TbCr4P2 (Pnnm)

The starting structure is that of YNi4As2 (P42/mnm), with Y replaced by Tb, Ni replaced by Cr, and As replaced by P.

VASP relaxed the atoms and the lattice in PBE, with PBE PAW potentials (P, Cr_pv, Tb_3), a 520 eV cutoff, Gaussian smearing of 0.1 eV and 7×4×2 k-points along the computed cell's own vectors. The spins are collinear and spin–orbit coupling is left out, so no moment has an orbital part. An atom's moment is the part within a sphere round it, so the atoms' moments needn't add up to the cell's. In a test, a search of spin orders like the one below ended with antiparallel spins for three in four known antiferromagnets, and with parallel ones for seven in eight ferromagnets.

Computing times, on virtual CPUs of a shared Intel Xeon server
Method | k-points | Work | Runs | Total CPU time
PBE (VASP) | 7×4×2 | 1 cell of 28 atoms, relaxed | 20 | 39 h
A total includes any relaxation, mostly from another method's geometry, and further runs for band edges, spin states, other properties or references, whose cells and meshes can differ.

A machine-learned potential finds that the relaxed structure, once disturbed, distorts and gains about 41 meV per atom or more. The 4f electrons of Tb are frozen in the core, as in Tb³⁺, so no computed moment includes theirs. By Hund's rules the free ion has 9 μB, from spin and orbit together, and a crystal's field can lower that. The PBE formation energy is against the pure elements, each relaxed by the same method, and has no fitted corrections. In a test on known compounds, such values lay typically 0.05 eV per atom from measured enthalpies, and over 0.18 in one case of ten. It doesn't show whether the crystal is stable against other compounds.

The crystal is orthorhombic (Pnnm). Its 28-atom cell in extended XYZ format, in Å:
28
Lattice="0 0 3.9186 7.4495 0 0 0 13.0646 0" pbc="T T T"
P 5.116 4.863 1.959
P 2.333 1.67 1.959
P 1.391 4.936 0
P 6.058 1.597 0
P 5.116 11.395 1.959
P 2.333 8.202 1.959
P 1.391 11.468 0
P 6.058 8.129 0
Cr 4.578 0.951 1.959
Cr 2.871 5.581 1.959
Cr 0.854 2.315 0
Cr 6.596 4.217 0
Cr 1.157 3.693 1.959
Cr 6.293 2.84 1.959
Cr 2.568 0.427 0
Cr 4.882 6.106 0
Cr 4.578 7.483 1.959
Cr 2.871 12.114 1.959
Cr 0.854 8.847 0
Cr 6.596 10.75 0
Cr 1.157 10.225 1.959
Cr 6.293 9.372 1.959
Cr 2.568 6.959 0
Cr 4.882 12.638 0
Tb 3.725 3.266 0
Tb 0 0 1.959
Tb 3.725 9.798 0
Tb 0 6.532 1.959

Spin moments in μB, without the 4f electrons of Tb, in the same order of atoms:
PBE: 0.00 0.00 0.00 0.00 0.00 0.00 0.00 0.00 0.00 0.00 0.00 0.00 0.00 0.00 0.00 0.00 0.00 0.00 0.00 0.00 0.00 0.00 0.00 0.00 0.00 0.00 0.00 0.00

Net spin moment of the 28-atom cell, without the 4f electrons of Tb: PBE gives 0.00 μB
Formation energy: PBE gives −0.591 eV/atom
Volume: PBE gives 13.62 Å³ per atom

In PBE the state given has no atom with a moment of 0.1 μB or more, and no gap or one of under 0.1 eV. Its spins started with sizes of 3 μB on Cr. The cell was doubled to hold this order. The crystal was first relaxed from a start with parallel spins, and two other patterns of signs were then tried at that geometry. The lower lay 2 meV per atom of Cr below the first state, so it was relaxed in its turn and is the one given. The first had parallel spins, with a net moment of 2.40 μB for this cell. So small a difference leaves the true order open. The relaxation kept the symmetry of the atoms and their starting spins. Any distortions of under 0.02 Å were then averaged out. The crystal started in the space group P42/mnm and ended in Pnnm. That change may belong to this one state at 0 K, and need not be seen in a sample.